ZrMnSi (Pmc21)

The starting structure is Materials Project mp-22227.

Method
VASP relaxed the atoms and the lattice in PBE, with PBE PAW potentials (Si, Mn_pv, Zr_sv), a 520 eV cutoff, Gaussian smearing of 0.1 eV and 7×4×2 k-points along the computed cell's own vectors. The spins are collinear and spin–orbit coupling is left out, so no moment has an orbital part. An atom's moment is the part within a sphere round it, so the atoms' moments needn't add up to the cell's. In a test, such moments on V to Ni lay typically 0.2 to 0.4 μB from measured ordered moments. In a test, a search of spin orders like the one below ended with antiparallel spins for three in four known antiferromagnets, and with parallel ones for seven in eight ferromagnets.

Computing times, on virtual CPUs of a shared server
Method | k-points | Work | Runs | Total CPU time
PBE (VASP) | 7×4×2 | 1 cell of 24 atoms, relaxed | 9 | 6.1 h
A total includes any relaxation, mostly from another method's geometry, and further runs for band edges, spin states, other properties or references, whose cells and meshes can differ.

The relaxed crystal lies within 0.1 Å of the higher symmetry Pnma. In a test of crystals so near a higher symmetry, about one in twenty had stopped over 1 meV per atom short of its minimum. The PBE formation energy is against the pure elements, each relaxed by the same method, and has no fitted corrections. In a test on known compounds, such values lay typically 0.05 eV per atom from measured enthalpies, and over 0.18 in one case of ten. It doesn't show whether the crystal is stable against other compounds.

Structure
The crystal is orthorhombic (Pmc21). Its 24-atom cell in fractional coordinates:
a, b, c = 3.7, 6.609, 15.301 Å; α, β, γ = 90°, 90°, 90°
Si 0.75 0.2274 0.6893
Si 0.75 0.7274 0.5607
Si 0.25 0.7732 0.8116
Si 0.25 0.2732 0.9384
Si 0.75 0.2274 0.1893
Si 0.75 0.7274 0.0607
Si 0.25 0.7732 0.3116
Si 0.25 0.2732 0.4384
Mn 0.25 0.1389 0.7818
Mn 0.75 0.3605 0.5318
Mn 0.25 0.6389 0.9682
Mn 0.75 0.8605 0.7182
Mn 0.25 0.1389 0.2818
Mn 0.75 0.3605 0.0318
Mn 0.25 0.6389 0.4682
Mn 0.75 0.8605 0.2182
Zr 0.75 0.9723 0.9104
Zr 0.75 0.4723 0.8396
Zr 0.25 0.5278 0.6601
Zr 0.25 0.0278 0.5899
Zr 0.75 0.9723 0.4104
Zr 0.75 0.4723 0.3396
Zr 0.25 0.5278 0.1601
Zr 0.25 0.0278 0.0899

Spin moments in μB, in the same order of atoms:
PBE: −0.05 −0.05 −0.02 0.02 0.05 0.05 0.02 −0.02 2.09 2.04 −2.09 2.04 −2.09 −2.04 2.09 −2.04 0.01 −0.01 −0.16 −0.16 −0.01 0.01 0.16 0.16

Results
Net spin moment of the 24-atom cell: PBE gives 0.00 μB
Formation energy: PBE gives −0.697 eV/atom
Volume: PBE gives 15.59 Å³ per atom

In PBE the state given has antiparallel spins that cancel, and no gap or one of under 0.1 eV. Its spins started with sizes of 4 μB on Mn. The cell was doubled to hold this order. The crystal was first relaxed from a start with parallel spins, and two other patterns of signs were then tried at that geometry. The lower lay 4 meV per atom of Mn below the first state, so it was relaxed in its turn and is the one given. The first had parallel spins, with a net moment of 12.89 μB for this cell. So small a difference leaves the true order open. The relaxation kept the symmetry of the atoms and their starting spins. Any distortions of under 0.02 Å were then averaged out. The crystal started in the space group Pnma and ended in Pmc21. That change may belong to this one state at 0 K, and need not be seen in a sample.